Relaxed structures: ZrW4Mo5

Films of ZrW4Mo5 with (110) faces were cut to different thicknesses. Each has the bulk's composition, and bare surfaces. The in-plane lattice was held at the bulk's, and all atoms relaxed.

ZrW4Mo5 (P4/mmm), relaxed in PBEsol:
{"group": "P4/mmm", "cell": {"a": 3.16, "c": 15.987}, "sites": [["Mo", "1d", 0.5, 0.5, 0.5], ["Mo", "2h", 0.5, 0.5, 0.1112], ["Mo", "2h", 0.5, 0.5, 0.3053], ["W", "2g", 0, 0, 0.205], ["W", "2g", 0, 0, 0.4019], ["Zr", "1a", 0, 0, 0]]}

The (110) surface of ZrW4Mo5 (P4/mmm), 4.5 Å film, relaxed in r2SCAN:
20
Lattice="16.1119 0 0 0 4.4957 0 0 0 15.2344" pbc="T T F"
Zr 0 2.248 6.423
Mo 1.823 0 6.583
Mo 4.942 0 6.566
Mo 8.056 0 6.55
Mo 11.17 0 6.566
Mo 14.289 0 6.583
W 6.476 2.248 6.644
W 9.636 2.248 6.644
W 3.301 2.248 6.653
W 12.811 2.248 6.653
W 3.301 0 8.581
W 6.476 0 8.59
W 9.636 0 8.59
W 12.811 0 8.581
Mo 1.823 2.248 8.651
Mo 4.942 2.248 8.669
Mo 8.056 2.248 8.684
Mo 11.17 2.248 8.669
Mo 14.289 2.248 8.651
Zr 0 0 8.811

The (110) surface of ZrW4Mo5 (P4/mmm), 4.5 Å film, relaxed in PBEsol:
20
Lattice="15.9871 0 0 0 4.4688 0 0 0 15.2344" pbc="T T F"
Zr 0 2.234 6.425
Mo 1.784 0 6.594
Mo 4.893 0 6.574
Mo 7.994 0 6.561
Mo 11.094 0 6.574
Mo 14.203 0 6.594
W 6.423 2.234 6.643
W 9.564 2.234 6.643
W 3.266 2.234 6.653
W 12.721 2.234 6.653
W 3.266 0 8.581
W 6.423 0 8.592
W 9.564 0 8.592
W 12.721 0 8.581
Mo 1.784 2.234 8.641
Mo 14.203 2.234 8.641
Mo 4.893 2.234 8.661
Mo 7.994 2.234 8.674
Mo 11.094 2.234 8.661
Zr 0 0 8.81

The (110) surface of ZrW4Mo5 (P4/mmm), 6.7 Å film, relaxed in r2SCAN:
30
Lattice="16.1119 0 0 0 4.4957 0 0 0 17.4689" pbc="T T F"
Zr 0 2.248 6.32
Mo 1.859 0 6.499
Mo 14.253 0 6.499
Mo 4.929 0 6.55
Mo 8.056 0 6.557
Mo 11.183 0 6.55
W 3.299 2.248 6.631
W 6.477 2.248 6.614
W 9.635 2.248 6.614
W 12.813 2.248 6.631
Zr 0 0 8.734
W 3.286 0 8.734
W 6.475 0 8.734
W 9.637 0 8.734
W 12.826 0 8.734
Mo 1.741 2.248 8.734
Mo 4.913 2.248 8.734
Mo 8.056 2.248 8.734
Mo 11.198 2.248 8.734
Mo 14.371 2.248 8.734
W 3.299 2.248 10.838
W 12.813 2.248 10.838
Mo 4.929 0 10.919
Mo 8.056 0 10.912
Mo 11.183 0 10.919
W 6.477 2.248 10.855
W 9.635 2.248 10.855
Mo 1.859 0 10.97
Mo 14.253 0 10.97
Zr 0 2.248 11.149

The (110) surface of ZrW4Mo5 (P4/mmm), 6.7 Å film, relaxed in PBEsol:
30
Lattice="15.9871 0 0 0 4.4688 0 0 0 17.4689" pbc="T T F"
Zr 0 2.234 6.327
Mo 1.821 0 6.524
Mo 14.166 0 6.524
Mo 4.878 0 6.568
Mo 7.994 0 6.576
Mo 11.109 0 6.568
W 3.261 2.234 6.641
W 6.422 2.234 6.623
W 9.565 2.234 6.623
W 12.726 2.234 6.641
Zr 0 0 8.734
W 3.252 0 8.734
W 6.422 0 8.734
W 9.565 0 8.734
W 12.735 0 8.734
Mo 1.702 2.234 8.734
Mo 4.865 2.234 8.734
Mo 7.994 2.234 8.734
Mo 11.122 2.234 8.734
Mo 14.285 2.234 8.734
W 3.261 2.234 10.828
W 6.422 2.234 10.846
W 9.565 2.234 10.846
W 12.726 2.234 10.828
Mo 1.821 0 10.945
Mo 4.878 0 10.901
Mo 7.994 0 10.893
Mo 11.109 0 10.901
Mo 14.166 0 10.945
Zr 0 2.234 11.141

The (110) surface of ZrW4Mo5 (P4/mmm), 8.9 Å film, relaxed in r2SCAN:
40
Lattice="16.1119 0 0 0 4.4957 0 0 0 19.7033" pbc="T T F"
Zr 0 2.248 6.325
Mo 1.899 0 6.478
Mo 14.213 0 6.478
Mo 4.953 0 6.553
Mo 8.056 0 6.551
Mo 11.159 0 6.553
W 3.335 2.248 6.629
W 6.492 2.248 6.626
W 9.62 2.248 6.626
W 12.777 2.248 6.629
Zr 0 0 8.658
W 3.277 0 8.717
W 6.468 0 8.73
W 9.644 0 8.73
W 12.835 0 8.717
Mo 1.756 2.248 8.71
Mo 4.905 2.248 8.74
Mo 8.056 2.248 8.739
Mo 11.207 2.248 8.74
Mo 14.356 2.248 8.71
Mo 1.756 0 10.993
Mo 4.905 0 10.964
Mo 8.056 0 10.964
Mo 11.207 0 10.964
Mo 14.356 0 10.993
Zr 0 2.248 11.045
W 3.277 2.248 10.987
W 6.468 2.248 10.973
W 9.644 2.248 10.973
W 12.835 2.248 10.987
W 3.335 0 13.074
W 6.492 0 13.077
W 9.62 0 13.077
W 12.777 0 13.074
Mo 4.953 2.248 13.15
Mo 11.159 2.248 13.15
Mo 1.899 2.248 13.226
Mo 8.056 2.248 13.152
Mo 14.213 2.248 13.226
Zr 0 0 13.378

The (110) surface of ZrW4Mo5 (P4/mmm), 8.9 Å film, relaxed in PBEsol:
40
Lattice="15.9871 0 0 0 4.4688 0 0 0 19.7033" pbc="T T F"
Zr 0 2.234 6.35
Mo 1.863 0 6.511
Mo 14.125 0 6.511
Mo 4.908 0 6.576
Mo 7.994 0 6.571
Mo 11.079 0 6.576
W 3.306 2.234 6.645
W 6.443 2.234 6.64
W 9.544 2.234 6.64
W 12.681 2.234 6.645
Zr 0 0 8.669
W 3.244 0 8.727
W 6.415 0 8.739
W 9.572 0 8.739
W 12.743 0 8.727
Mo 1.723 2.234 8.718
Mo 4.858 2.234 8.748
Mo 7.994 2.234 8.749
Mo 11.129 2.234 8.748
Mo 14.264 2.234 8.718
Mo 1.723 0 10.986
Mo 4.858 0 10.955
Mo 7.994 0 10.954
Mo 11.129 0 10.955
Mo 14.264 0 10.986
Zr 0 2.234 11.035
W 3.244 2.234 10.976
W 6.415 2.234 10.964
W 9.572 2.234 10.964
W 12.743 2.234 10.976
W 3.306 0 13.058
W 6.443 0 13.063
W 9.544 0 13.063
W 12.681 0 13.058
Mo 4.908 2.234 13.128
Mo 7.994 2.234 13.132
Mo 11.079 2.234 13.128
Mo 1.863 2.234 13.193
Mo 14.125 2.234 13.193
Zr 0 0 13.353
